Relaxed structures from a DFT study of Se on O's site in TiO2 (I41/amd)

They can include metastable forms and reference structures, such as a clean host or a free molecule. Learned potentials proposed many of the starting structures, and made any amorphous part.

A periodic cell (O95SeTi48, charge +2), relaxed in r2SCAN:
144
Lattice="0 -7.5551 9.58 0 7.5551 9.58 -11.3326 -7.5551 0" pbc="T T T"
O -3.721 -2.8 0.807
Ti -7.557 -4.726 1.199
O -1.839 -0.778 1.549
O -5.677 -4.688 1.589
O -3.749 -0.936 3.149
O -11.319 -8.6 3.19
O -7.555 -4.72 3.189
O -3.789 -4.701 3.172
Ti -9.418 -4.729 3.635
Ti -5.668 -4.706 3.587
Ti -5.67 -0.935 3.615
Ti -9.412 -8.499 3.651
Ti -1.884 -0.927 3.685
O -9.462 -6.615 4.006
O -5.671 -6.6 3.986
O -5.654 -2.819 3.991
O -1.907 -2.824 3.991
O -1.864 0.969 3.99
O -9.435 -8.508 5.596
O -9.406 -4.72 5.598
O -5.694 -4.707 5.567
O -1.871 -4.714 5.552
O -5.64 -0.941 5.573
O -1.887 -0.938 5.587
O -1.92 2.865 5.612
Ti -9.425 -10.414 5.989
Ti -9.422 -6.607 5.994
Ti -5.685 -6.598 5.96
Ti -1.892 -2.863 5.983
Ti -9.409 -2.823 5.981
Ti -5.656 -2.832 5.98
Ti -1.912 0.992 5.979
O -3.817 -6.555 6.349
O -11.327 -10.362 6.381
O -7.558 -6.617 6.391
O -11.329 -2.833 6.376
O -7.536 -2.792 6.386
O -3.76 -2.827 6.391
O -3.781 0.953 6.375
O 0 0.965 6.358
O -1.93 -6.692 7.832
O -1.892 0.982 7.95
O -9.467 -10.497 7.981
O -9.439 -6.611 7.967
O -5.669 -6.604 7.964
O -9.419 -2.889 7.955
O -1.858 -2.923 7.984
O -5.651 -2.848 7.968
O -5.663 0.943 7.972
O -1.879 4.787 7.984
Ti -11.319 -2.878 8.303
Ti 0 -2.71 8.336
Ti 0 0.988 8.29
Ti -7.554 -10.398 8.393
Ti -7.546 -6.612 8.387
Ti -3.799 -6.58 8.355
Ti -7.543 -2.837 8.382
Ti -3.776 -2.823 8.378
Ti -7.55 0.949 8.379
Ti -3.782 0.961 8.372
O -0.022 -0.928 8.702
O -7.591 -8.506 8.788
O -3.795 -8.468 8.801
O -11.315 -4.735 8.753
O -7.538 -4.724 8.789
O -3.713 -4.717 8.804
O -11.138 -1.011 8.813
O -7.546 -0.942 8.783
O -3.71 -0.931 8.755
O -3.772 2.86 8.783
O -0.052 -5.072 9.182
O -11.217 -10.279 10.307
O -3.914 -2.792 10.335
O -0.02 0.936 10.317
O -3.803 0.959 10.349
O -0.081 4.619 10.35
O -7.617 -10.39 10.379
O -7.529 -6.609 10.368
O -3.865 -6.569 10.391
O -7.575 -2.825 10.367
O -7.564 0.951 10.367
Se -1.119 -6.709 10.517
Ti -3.779 -0.921 10.748
Ti -7.606 -8.496 10.767
Ti -3.907 -8.472 10.764
Ti -7.556 -4.72 10.769
Ti -3.808 -4.656 10.8
Ti -11.151 -1.208 10.83
Ti -7.494 -0.937 10.761
Ti -0.014 -0.863 10.811
Ti -0.008 2.767 10.796
Ti -3.788 2.851 10.762
Ti -11.311 -11.963 10.96
O -9.467 -12.311 11.227
O -5.698 -8.522 11.175
O -9.454 -8.436 11.189
O -9.451 -4.737 11.171
O -5.682 -4.655 11.198
O -1.895 -0.974 11.15
O -9.406 -0.887 11.185
O -5.668 -0.905 11.18
O -1.901 2.791 11.17
O -1.948 -4.287 11.285
O -3.785 -0.935 12.738
O -0.012 -0.946 12.744
O -0.007 2.832 12.749
O -7.556 -8.501 12.766
O -3.807 -4.795 12.788
O -7.569 -4.731 12.763
O -7.551 -0.959 12.768
O -0.012 -4.651 12.864
Ti -1.909 2.841 13.143
Ti -9.431 -8.495 13.185
Ti -9.444 -4.721 13.162
Ti -5.694 -4.711 13.187
Ti -1.945 -4.655 13.205
Ti -5.666 -0.94 13.183
Ti -1.921 -0.926 13.159
O -1.914 0.952 13.514
O -9.428 -10.379 13.576
O -9.452 -6.608 13.57
O -5.69 -6.609 13.579
O -9.426 -2.84 13.582
O -5.655 -2.828 13.586
O -1.948 -2.799 13.615
O -1.896 -0.921 15.135
O -9.443 -8.495 15.159
O -9.442 -4.723 15.152
O -5.676 -4.711 15.17
O -5.672 -0.937 15.155
Ti -9.416 -6.601 15.548
Ti -1.939 0.958 15.519
Ti -5.663 -6.599 15.56
Ti -5.668 -2.821 15.576
Ti -1.911 -2.792 15.582
O 0.001 0.94 15.921
O -7.547 -6.617 15.968
O -7.558 -2.818 15.989
O -3.786 -2.803 15.993
O -9.441 -6.591 17.535
O -5.67 -2.816 17.575
Ti -11.324 -6.768 17.826
Ti -3.776 -2.808 17.974
O -7.533 -4.723 18.374

A periodic cell (O95SeTi48, charge +4), relaxed in r2SCAN:
144
Lattice="0 -7.5551 9.58 0 7.5551 9.58 -11.3326 -7.5551 0" pbc="T T T"
Se -9.942 -6.623 0.815
O -3.715 -2.828 0.785
Ti -7.365 -4.717 1.173
O -9.447 -5.081 1.57
O -5.603 -4.665 1.587
O -1.918 -0.846 1.599
O -7.573 -4.687 3.129
O -11.313 -8.571 3.187
O -3.769 -4.728 3.178
O -3.777 -0.95 3.181
Ti -5.643 -4.714 3.618
Ti -5.677 -0.957 3.597
Ti -9.41 -8.517 3.713
Ti -9.421 -4.715 3.712
Ti -1.935 -0.935 3.659
O -9.453 -6.615 4.025
O -5.706 -6.613 3.977
O -5.663 -2.839 4
O -1.886 -2.833 3.996
O -1.847 0.943 4.009
O -9.422 -8.518 5.601
O -9.43 -4.711 5.602
O -5.676 -4.719 5.568
O -1.905 -4.725 5.562
O -5.641 -0.951 5.565
O -1.893 -0.953 5.594
O -1.887 2.84 5.593
Ti -5.605 0.942 5.936
Ti -9.426 -10.452 5.992
Ti -9.427 -6.617 6.016
Ti -5.702 -6.613 5.962
Ti -1.9 -2.861 5.987
Ti -9.423 -2.779 5.991
Ti -5.657 -2.824 5.99
Ti -1.882 0.945 5.998
O -11.328 -10.395 6.397
O -11.32 -6.612 6.382
O -7.564 -6.612 6.389
O -3.818 -6.609 6.361
O -11.326 -2.812 6.404
O -7.553 -2.829 6.394
O -3.77 -2.837 6.398
O -3.748 0.943 6.379
O -1.915 -6.623 7.91
O -5.641 0.936 7.94
O -9.455 -10.483 7.97
O -9.44 -6.614 7.98
O -5.681 -6.614 7.959
O -1.865 -2.926 7.985
O -5.665 -2.818 7.983
O -9.452 -2.748 7.973
O -1.875 0.951 7.972
O -1.869 4.8 7.984
Ti -11.328 -10.347 8.338
Ti -11.33 -6.595 8.329
Ti -11.323 -2.843 8.344
Ti -7.503 0.939 8.304
Ti -7.555 -10.407 8.374
Ti -7.545 -6.616 8.395
Ti -3.812 -6.614 8.372
Ti -7.551 -2.827 8.375
Ti -3.774 -2.843 8.383
Ti -3.769 0.942 8.384
O -11.328 -8.523 8.748
O -7.566 -8.52 8.778
O -3.808 -8.497 8.781
O -11.32 -4.693 8.756
O -7.566 -4.712 8.779
O -3.801 -4.735 8.778
O -3.732 -0.953 8.775
O -7.555 -0.926 8.779
O -3.745 2.835 8.778
O 0.001 -4.918 8.968
O -11.329 -0.783 8.954
O -0.009 0.944 10.327
O -7.638 -10.421 10.369
O -11.29 -10.343 10.379
O -7.525 -6.616 10.362
O -3.828 -6.616 10.357
O -11.302 -2.878 10.389
O -7.63 -2.81 10.371
O -3.728 -2.849 10.361
O -7.365 0.94 10.36
O -3.772 0.939 10.361
Ti -3.7 -0.955 10.749
Ti -7.561 -8.513 10.752
Ti -3.847 -8.502 10.754
Ti -11.31 -8.433 10.793
Ti -11.311 -4.786 10.792
Ti -7.561 -4.723 10.755
Ti -3.846 -4.734 10.754
Ti -7.363 -0.961 10.754
Ti -3.704 2.831 10.751
Ti -0.178 -4.493 10.863
Ti -0.182 6.382 10.88
O -5.677 -8.555 11.166
O -9.44 -8.479 11.151
O -1.917 -4.812 11.178
O -9.44 -4.748 11.153
O -5.677 -4.681 11.167
O -5.601 -1.008 11.169
O -1.862 -0.959 11.168
O -9.439 -0.609 11.153
O -1.864 2.831 11.171
O -11.324 -8.488 12.741
O -7.55 -8.523 12.744
O -11.325 -4.732 12.743
O -7.55 -4.703 12.746
O -7.568 -0.986 12.713
O -11.312 -12.214 12.761
O -3.776 -4.722 12.759
O -3.765 -0.944 12.758
Ti -9.425 -8.5 13.137
Ti -9.429 -4.731 13.135
Ti -5.678 -4.712 13.177
Ti -1.933 -4.726 13.234
Ti -5.636 -0.959 13.198
Ti -1.887 -0.96 13.169
Ti -1.89 2.844 13.167
O -9.41 -6.614 13.491
O -5.658 -6.613 13.548
O -1.905 0.94 13.54
O -9.44 -10.391 13.564
O -9.438 -2.836 13.562
O -5.662 -2.832 13.581
O -1.88 -2.841 13.574
O -9.428 -8.497 15.118
O -9.438 -4.73 15.119
O -5.64 -4.72 15.145
O -1.909 -0.95 15.139
O -5.673 -0.951 15.15
Ti -9.346 -6.611 15.478
Ti -1.99 0.94 15.484
Ti -5.658 -2.846 15.572
Ti -1.9 -2.813 15.575
O -0.027 0.94 15.831
O -7.492 -6.608 15.897
O -7.555 -2.848 15.973
O -3.772 -2.836 15.98
O -9.413 -6.621 17.353
O -5.667 -2.855 17.564
Ti -0.049 0.933 17.659
Ti -3.778 -2.83 17.965
O -7.557 -4.752 18.355

A periodic cell (O95SeTi48, charge +1, atomic moments summing to 0.8 μB), relaxed in r2SCAN:
144
Lattice="0 -7.5551 9.58 0 7.5551 9.58 -11.3326 -7.5551 0" pbc="T T T"
O -3.799 -2.825 0.794
Ti -7.545 -4.725 1.193
O -5.677 -4.714 1.593
O -1.896 -1.074 1.593
O -11.305 -8.628 3.209
O -7.559 -4.719 3.184
O -3.788 -4.711 3.173
O -3.774 -0.903 3.187
Ti -9.409 -8.495 3.644
Ti -9.425 -4.718 3.626
Ti -5.665 -4.71 3.589
Ti -1.899 -0.958 3.63
O -9.47 -6.611 3.999
O -5.667 -6.6 3.993
O -5.663 -2.822 3.989
O -1.923 -2.835 3.996
O -1.85 0.958 3.985
O -9.428 -8.501 5.592
O -9.42 -4.717 5.589
O -5.684 -4.707 5.569
O -1.885 -4.717 5.564
O -5.658 -0.937 5.577
O -1.888 -0.944 5.578
O -1.916 2.855 5.6
Ti -9.427 -10.403 5.991
Ti -9.43 -6.601 5.994
Ti -5.676 -6.596 5.973
Ti -9.422 -2.818 5.983
Ti -5.664 -2.824 5.978
Ti -1.898 -2.845 5.989
Ti -1.899 0.964 5.967
O -11.328 -10.405 6.392
O -11.33 -6.609 6.359
O -7.553 -6.607 6.39
O -3.804 -6.578 6.37
O -7.545 -2.806 6.385
O -3.776 -2.829 6.389
O -3.782 0.949 6.373
O 0 4.723 6.372
O -1.921 -6.641 7.881
O -1.894 0.96 7.946
O -9.441 -10.412 7.97
O -9.436 -6.617 7.963
O -5.665 -6.596 7.971
O -9.427 -2.865 7.957
O -1.881 -2.873 7.977
O -5.664 -2.837 7.965
O -5.663 0.955 7.971
O -1.885 4.778 7.981
Ti -11.329 -2.86 8.32
Ti -0.005 0.929 8.31
Ti -11.33 -10.42 8.352
Ti -7.552 -10.387 8.39
Ti -7.547 -6.608 8.385
Ti -3.786 -6.582 8.378
Ti -7.551 -2.833 8.378
Ti -3.788 -2.818 8.377
Ti -7.549 0.95 8.377
Ti -3.776 0.96 8.366
O -11.318 -4.746 8.741
O -0.008 -0.947 8.746
O -7.557 -8.498 8.792
O -3.793 -8.472 8.805
O -7.549 -4.719 8.788
O -3.743 -4.71 8.805
O -11.18 -0.973 8.816
O -7.546 -0.94 8.782
O -3.738 -0.928 8.762
O -3.759 2.853 8.777
O -11.292 -12.327 8.923
O -11.255 -10.276 10.341
O -3.91 -2.788 10.34
O -0.022 0.941 10.325
O -3.796 0.956 10.35
O -0.054 4.605 10.323
O -7.597 -10.387 10.38
O -7.538 -6.605 10.368
O -3.772 -6.575 10.395
O -7.57 -2.823 10.366
O -7.56 0.949 10.364
Se -0.938 -6.67 10.622
Ti -7.574 -8.495 10.776
Ti -3.832 -8.489 10.773
Ti -7.553 -4.718 10.772
Ti -3.788 -4.659 10.797
Ti -7.494 -0.938 10.763
Ti -3.765 -0.922 10.757
Ti -0.002 -0.87 10.772
Ti -3.783 2.842 10.764
Ti -0.004 2.766 10.768
Ti -11.296 -11.986 10.923
Ti -11.171 -1.22 10.851
O -9.464 -12.321 11.202
O -5.679 -8.503 11.184
O -9.447 -8.44 11.186
O -9.451 -4.735 11.176
O -5.677 -4.685 11.197
O -1.892 -0.957 11.165
O -9.404 -0.909 11.184
O -5.661 -0.903 11.182
O -1.9 2.804 11.173
O -1.959 -4.301 11.272
O -3.777 -0.93 12.748
O -0.006 2.844 12.749
O -7.56 -8.495 12.765
O -3.804 -4.793 12.796
O -7.569 -4.726 12.762
O -0.005 -4.613 12.838
O -7.543 -0.947 12.767
O -0.008 -0.946 12.752
Ti -9.444 -8.491 13.174
Ti -5.675 -8.486 13.183
Ti -9.45 -4.718 13.167
Ti -5.693 -4.715 13.181
Ti -1.942 -4.673 13.2
Ti -5.655 -0.936 13.18
Ti -1.898 -0.935 13.164
Ti -1.901 2.833 13.152
O -1.902 0.953 13.538
O -9.416 -10.378 13.576
O -9.453 -6.606 13.578
O -5.705 -6.605 13.583
O -9.404 -2.841 13.585
O -5.654 -2.826 13.581
O -1.945 -2.801 13.614
O -9.451 -8.492 15.161
O -9.445 -4.723 15.159
O -5.673 -4.711 15.167
O -5.67 -0.935 15.157
O -1.893 -0.923 15.15
Ti -1.929 0.956 15.538
Ti -9.427 -6.603 15.558
Ti -5.667 -6.601 15.561
Ti -5.666 -2.823 15.569
Ti -1.908 -2.803 15.576
O -7.555 -6.612 15.972
O -7.549 -2.831 15.979
O -3.784 -2.81 15.986
O -0.004 0.946 15.951
O -9.443 -6.59 17.552
O -5.667 -2.822 17.564
Ti -11.331 -6.67 17.876
Ti -3.783 -2.813 17.969
O -7.543 -4.718 18.371

A periodic cell (O95SeTi48, charge +3, atomic moments summing to 0.8 μB), relaxed in r2SCAN:
144
Lattice="0 -7.5551 9.58 0 7.5551 9.58 -11.3326 -7.5551 0" pbc="T T T"
O -3.697 -2.824 0.786
Se -9.886 -6.63 1.046
Ti -7.399 -4.704 1.172
O -5.614 -4.617 1.597
O -1.914 -0.818 1.609
O -7.572 -4.732 3.128
O -11.33 -8.579 3.198
O -3.771 -4.737 3.187
O -3.78 -0.968 3.184
Ti -5.649 -4.72 3.608
Ti -5.672 -0.956 3.594
Ti -1.926 -0.937 3.648
Ti -9.432 -8.528 3.673
Ti -9.435 -4.695 3.654
O -9.456 -6.61 3.989
O -5.691 -6.614 3.977
O -5.685 -2.841 3.998
O -1.896 -2.841 3.997
O -1.869 0.943 4.008
O -9.43 -8.512 5.577
O -9.432 -4.707 5.575
O -5.66 -4.722 5.569
O -1.882 -4.728 5.577
O -5.642 -0.951 5.565
O -1.888 -0.953 5.592
O -1.888 2.839 5.588
Ti -5.615 0.941 5.942
Ti -9.422 -10.435 5.993
Ti -9.418 -6.603 5.981
Ti -5.675 -6.613 5.968
Ti -1.9 -2.858 5.982
Ti -9.422 -2.792 5.99
Ti -5.655 -2.83 5.986
Ti -1.885 0.944 5.991
O -11.324 -10.392 6.393
O -11.317 -6.608 6.366
O -7.552 -6.611 6.37
O -3.787 -6.613 6.374
O -11.325 -2.825 6.395
O -7.551 -2.836 6.392
O -3.771 -2.839 6.392
O -3.751 0.943 6.38
O -5.633 0.942 7.94
O -9.451 -10.468 7.974
O -9.431 -6.608 7.951
O -5.669 -6.611 7.955
O -1.888 -6.614 7.954
O -1.872 -2.891 7.973
O -9.449 -2.754 7.974
O -5.66 -2.819 7.979
O -1.872 0.95 7.968
O -1.874 4.772 7.97
Ti -11.331 -10.355 8.333
Ti -11.316 -6.6 8.31
Ti -11.327 -2.847 8.334
Ti -7.487 0.942 8.341
Ti -7.547 -10.394 8.374
Ti -7.539 -6.613 8.373
Ti -3.783 -6.61 8.375
Ti -7.547 -2.833 8.374
Ti -3.771 -2.837 8.385
Ti -3.763 0.946 8.384
O -11.309 -8.511 8.743
O -11.307 -4.704 8.747
O -7.573 -8.508 8.768
O -3.796 -8.497 8.781
O -7.572 -4.717 8.769
O -3.794 -4.727 8.779
O -7.55 -0.932 8.781
O -3.739 -0.947 8.782
O -3.746 2.837 8.783
O -0.036 6.718 8.938
O -0.029 -4.844 8.95
O -11.319 -6.609 10.316
O -7.567 -10.395 10.359
O -7.528 -6.613 10.351
O -3.828 -6.612 10.356
O -7.572 -2.831 10.362
O -3.701 -2.844 10.365
O -0.057 -2.748 10.37
O -7.275 0.942 10.367
O -3.815 0.942 10.363
O -0.056 4.642 10.373
Ti -7.553 -8.501 10.752
Ti -3.827 -8.496 10.759
Ti -11.313 -8.421 10.79
Ti -11.317 -4.793 10.791
Ti -7.555 -4.73 10.754
Ti -3.825 -4.731 10.759
Ti -7.388 -0.973 10.752
Ti -3.713 -0.949 10.758
Ti -3.72 2.834 10.759
Ti -0.15 -4.463 10.851
Ti -0.163 6.358 10.856
O -9.485 -12.286 11.093
O -9.487 -0.919 11.077
O -9.44 -8.495 11.155
O -5.669 -8.532 11.169
O -1.909 -4.843 11.186
O -9.441 -4.729 11.157
O -5.67 -4.693 11.168
O -5.61 -1.053 11.177
O -1.871 -0.897 11.181
O -1.873 2.782 11.182
O -11.321 -8.486 12.744
O -7.55 -8.502 12.742
O -11.323 -4.731 12.746
O -7.55 -4.723 12.743
O -7.576 -0.94 12.705
O -3.78 -4.705 12.761
O -0.001 -4.648 12.779
O -3.769 -0.933 12.766
Ti -9.426 -8.491 13.146
Ti -9.428 -4.733 13.145
Ti -5.673 -4.714 13.171
Ti -1.925 -4.727 13.219
Ti -5.645 -0.953 13.19
Ti -1.888 -0.944 13.177
Ti -1.891 2.827 13.177
O -9.419 -6.611 13.522
O -9.423 -10.381 13.566
O -5.651 -6.613 13.551
O -9.421 -2.842 13.566
O -5.684 -2.83 13.577
O -1.894 -2.831 13.571
O -1.882 0.941 13.575
O -9.432 -8.495 15.131
O -9.435 -4.728 15.133
O -5.642 -4.72 15.145
O -5.662 -0.949 15.149
O -1.881 -0.945 15.155
Ti -9.358 -6.612 15.518
Ti -1.934 0.939 15.545
Ti -5.657 -2.843 15.566
Ti -1.901 -2.818 15.564
O -11.325 -6.611 15.929
O -7.498 -6.611 15.92
O -7.552 -2.835 15.972
O -3.773 -2.829 15.972
O -9.392 -6.616 17.425
O -5.662 -2.85 17.558
Ti -11.319 -6.613 17.787
Ti -3.772 -2.828 17.964
O -7.554 -4.739 18.359

A periodic cell (O95SeTi48, charge +6), relaxed in r2SCAN:
144
Lattice="0 -7.5551 9.58 0 7.5551 9.58 -11.3326 -7.5551 0" pbc="T T T"
O -3.759 -2.828 0.811
Ti -7.402 -4.532 1.2
Se -9.582 -6.604 1.534
O -5.644 -4.795 1.583
O -1.908 -0.842 1.606
O -11.317 -8.563 3.176
O -9.409 -6.607 3.248
O -3.789 -4.699 3.192
O -7.563 -4.592 3.161
O -3.774 -0.946 3.201
Ti -9.407 -8.69 3.644
Ti -5.652 -4.715 3.634
Ti -9.425 -4.523 3.647
Ti -5.656 -0.948 3.62
Ti -1.923 -0.93 3.65
O -5.734 -6.607 3.991
O -5.655 -2.822 4.011
O -1.878 -2.834 4.003
O -1.838 0.95 4.007
O -9.427 -8.374 5.465
O -9.431 -4.834 5.469
O -5.658 -4.72 5.577
O -1.866 -4.719 5.591
O -5.695 -0.947 5.604
O -1.913 -0.94 5.595
O -1.909 2.84 5.593
Ti -9.438 -10.462 6.042
Ti -5.673 -6.607 5.969
Ti -5.637 -2.822 5.99
Ti -1.906 -2.847 5.98
Ti -5.601 0.946 5.966
Ti -1.903 0.949 5.978
Ti -9.431 -2.757 6.05
Ti -9.432 -6.609 6.191
O -11.317 -10.282 6.386
O -7.548 -6.607 6.408
O -3.802 -6.597 6.38
O -11.319 -2.893 6.414
O -7.564 -2.9 6.407
O -3.767 -2.827 6.401
O -3.773 0.949 6.388
O -0.007 0.961 6.391
O -9.458 -10.51 7.995
O -9.442 -6.599 8.011
O -5.664 -6.605 7.978
O -1.925 -6.641 7.952
O -1.859 -2.924 7.987
O -5.66 -2.81 7.985
O -9.447 -2.707 8
O -5.647 0.947 7.994
O -1.898 0.971 7.976
O -1.872 4.815 7.992
Ti -0.011 -2.689 8.321
Ti -7.521 0.949 8.277
Ti -0.078 1.002 8.337
Ti -0.014 4.685 8.342
Ti -7.534 -10.359 8.353
Ti -7.482 -6.604 8.389
Ti -3.784 -6.606 8.408
Ti -7.523 -2.85 8.357
Ti -3.767 -2.833 8.4
Ti -3.792 0.952 8.409
O -11.318 -8.47 8.734
O -7.578 -8.501 8.785
O -3.818 -8.496 8.805
O -11.305 -4.694 8.762
O -7.573 -4.709 8.789
O -3.796 -4.72 8.799
O -3.723 -0.947 8.785
O -3.745 2.848 8.794
O -7.479 -0.895 8.859
O -0.014 6.762 9.017
O -0.026 -4.982 9.063
O -0.02 0.952 10.331
O -7.56 -10.333 10.381
O -7.525 -6.607 10.365
O -3.813 -6.604 10.374
O -7.551 -2.879 10.385
O -3.778 -2.827 10.38
O -0.033 -2.708 10.35
O -3.754 0.948 10.364
O -0.069 4.61 10.396
O -7.923 0.948 10.585
Ti -3.829 -8.495 10.775
Ti -7.547 -8.445 10.8
Ti -7.548 -4.767 10.8
Ti -3.833 -4.725 10.772
Ti -0.168 -4.401 10.829
Ti -7.399 -1.122 10.781
Ti -3.723 -0.942 10.761
Ti 0 -0.841 10.843
Ti -3.725 2.834 10.767
Ti 0.001 2.742 10.856
Ti -0.162 6.3 10.854
O -9.456 -12.274 11.11
O -9.452 -0.95 11.116
O -9.443 -8.455 11.198
O -5.676 -8.498 11.202
O -9.442 -4.754 11.203
O -1.92 -4.772 11.189
O -5.678 -4.715 11.203
O -5.64 -0.86 11.164
O -1.877 -0.923 11.195
O -1.882 2.801 11.204
O -11.318 -12.217 12.739
O -7.554 -1.062 12.744
O -7.558 -8.477 12.776
O -11.33 -8.43 12.77
O -11.329 -4.78 12.782
O -7.557 -4.742 12.779
O -3.776 -4.717 12.783
O -3.783 -0.963 12.767
Ti -9.424 -8.436 13.161
Ti -9.425 -4.782 13.164
Ti -5.659 -4.712 13.202
Ti -1.926 -4.718 13.223
Ti -5.639 -0.945 13.212
Ti -1.909 -0.947 13.192
Ti -1.918 2.84 13.194
O -9.478 -10.311 13.6
O -9.426 -6.609 13.631
O -5.641 -6.609 13.599
O -9.462 -2.903 13.598
O -5.655 -2.837 13.593
O -1.868 -2.827 13.583
O -1.949 0.945 13.581
O -9.429 -8.498 15.206
O -9.435 -4.721 15.209
O -5.698 -4.714 15.184
O -5.649 -0.94 15.159
O -1.875 -0.947 15.167
Ti -1.984 0.945 15.527
Ti -9.431 -6.613 15.61
Ti -5.643 -2.838 15.571
Ti -1.912 -2.818 15.572
O -0.012 0.945 15.932
O -7.542 -6.605 15.989
O -7.569 -2.754 15.985
O -3.773 -2.834 15.987
O -9.444 -6.631 17.565
O -5.67 -2.85 17.567
Ti -0.057 0.915 17.785
Ti -3.779 -2.821 17.984
O -7.49 -4.764 18.435

A periodic cell (O47SeTi24), relaxed in r2SCAN:
72
Lattice="0 0 9.58 -7.5551 7.5551 0 -9.4438 -1.8888 4.79" pbc="T T T"
Ti -3.757 2.845 1.186
Ti -7.536 6.207 1.376
O -5.648 2.832 1.592
O -9.482 6.403 1.65
O -7.549 2.895 3.15
O -3.786 2.735 3.177
O -11.374 6.733 3.196
O -7.549 6.371 3.264
Ti -9.451 2.796 3.525
Ti -5.71 -0.939 3.571
Ti -5.667 2.826 3.582
Ti -9.511 6.596 3.568
O -1.78 0.98 3.945
O -5.735 0.94 4.007
O -9.421 1.003 4.023
O -13.194 4.735 3.982
O -5.557 4.686 4.003
O -9.569 4.775 3.975
O -13.229 2.837 5.542
O -9.373 3.014 5.496
O -5.796 -0.954 5.578
O -5.647 2.825 5.58
O -9.484 6.669 5.568
Se -9.534 -0.946 5.939
Ti -1.866 1.003 5.95
Ti -5.657 0.929 5.985
Ti -13.224 4.716 5.971
Ti -5.644 4.681 5.975
Ti -9.46 4.853 5.966
Ti -9.437 1.34 6.158
O -3.782 0.948 6.37
O -7.523 1.143 6.436
O -11.355 1.227 6.434
O -15.093 4.471 6.424
O -11.349 4.755 6.382
O -7.549 4.791 6.353
O -1.874 0.965 7.918
O -9.45 4.655 7.939
O -5.629 0.812 7.982
O -5.655 4.713 7.955
O -13.214 4.806 7.966
O -9.442 1.176 8.055
Ti -7.549 4.739 8.311
Ti -3.741 0.941 8.362
Ti -11.366 0.963 8.389
Ti -7.497 0.954 8.366
Ti -15.075 4.702 8.394
Ti -11.327 4.729 8.375
O -7.648 -0.978 8.74
O -7.399 2.781 8.76
O -3.792 2.821 8.773
O -11.423 2.871 8.797
O -7.543 6.549 8.797
O -11.256 6.616 8.801
O -7.697 4.538 10.278
O -7.521 0.888 10.358
O -11.397 0.964 10.354
O -3.662 0.955 10.373
O -15.075 4.698 10.358
O -11.362 4.726 10.373
Ti -7.57 -1.003 10.738
Ti -7.529 2.706 10.758
Ti -11.346 2.872 10.765
Ti -11.335 6.624 10.776
O -9.443 -0.933 11.118
O -9.45 2.745 11.148
O -5.665 -0.944 11.158
O -13.22 2.841 11.179
O -7.572 -0.977 12.713
O -11.341 2.831 12.749
Ti -9.444 -0.964 13.16
Ti -13.218 2.833 13.16
